Relaxed structures: ZrTa2NbN4

In ZrTa2NbN4 at 3 GPa, every Nb atom was replaced by V or Hf. Each began in the structure of ZrTa2NbN4, and the atoms and the lattice relaxed at 3 GPa within its symmetry.

ZrTa2NbN4 (Cmmm), at 3 GPa, relaxed in PBE (VASP):
{"group": "Cmmm", "cell": {"a": 6.263, "b": 8.879, "c": 3.157}, "sites": [["N", "4g", 0.247, 0.5, 0], ["N", "4j", 0, 0.2519, 0.5], ["Nb", "2c", 0, 0.5, 0.5], ["Ta", "4e", 0.25, 0.25, 0], ["Zr", "2d", 0, 0, 0.5]]}

ZrTa2NbN4 (Cmmm), at 3 GPa, relaxed in PW91 (SIESTA):
{"group": "Cmmm", "cell": {"a": 6.274, "b": 8.891, "c": 3.163}, "sites": [["N", "4g", 0.2474, 0.5, 0], ["N", "4j", 0, 0.2517, 0.5], ["Nb", "2c", 0, 0.5, 0.5], ["Ta", "4e", 0.25, 0.25, 0], ["Zr", "2d", 0, 0, 0.5]]}

ZrTa2VN4 (Cmmm), at 3 GPa, spin-polarized, relaxed in PBE (VASP):
{"group": "Cmmm", "cell": {"a": 6.16, "b": 8.743, "c": 3.12}, "sites": [["N", "4g", 0.2356, 0.5, 0], ["N", "4j", 0, 0.2581, 0.5], ["Ta", "4e", 0.25, 0.25, 0], ["V", "2c", 0, 0.5, 0.5], ["Zr", "2d", 0, 0, 0.5]]}

ZrTa2VN4 (Cmmm), at 3 GPa, spin-polarized, relaxed in PW91 (SIESTA) (doubtful):
{"group": "Cmmm", "cell": {"a": 6.143, "b": 8.748, "c": 3.153}, "sites": [["N", "4g", 0.2344, 0.5, 0], ["N", "4j", 0, 0.2585, 0.5], ["Ta", "4e", 0.25, 0.25, 0], ["V", "2c", 0, 0.5, 0.5], ["Zr", "2d", 0, 0, 0.5]]}

ZrTa2HfN4 (Cmmm), at 3 GPa, relaxed in PBE (VASP):
{"group": "Cmmm", "cell": {"a": 6.321, "b": 8.949, "c": 3.166}, "sites": [["Hf", "2c", 0, 0.5, 0.5], ["N", "4g", 0.2433, 0.5, 0], ["N", "4j", 0, 0.2532, 0.5], ["Ta", "4e", 0.25, 0.25, 0], ["Zr", "2d", 0, 0, 0.5]]}

ZrTa2HfN4 (Cmmm), at 3 GPa, relaxed in PW91 (SIESTA):
{"group": "Cmmm", "cell": {"a": 6.332, "b": 8.968, "c": 3.172}, "sites": [["Hf", "2c", 0, 0.5, 0.5], ["N", "4g", 0.2439, 0.5, 0], ["N", "4j", 0, 0.2529, 0.5], ["Ta", "4e", 0.25, 0.25, 0], ["Zr", "2d", 0, 0, 0.5]]}
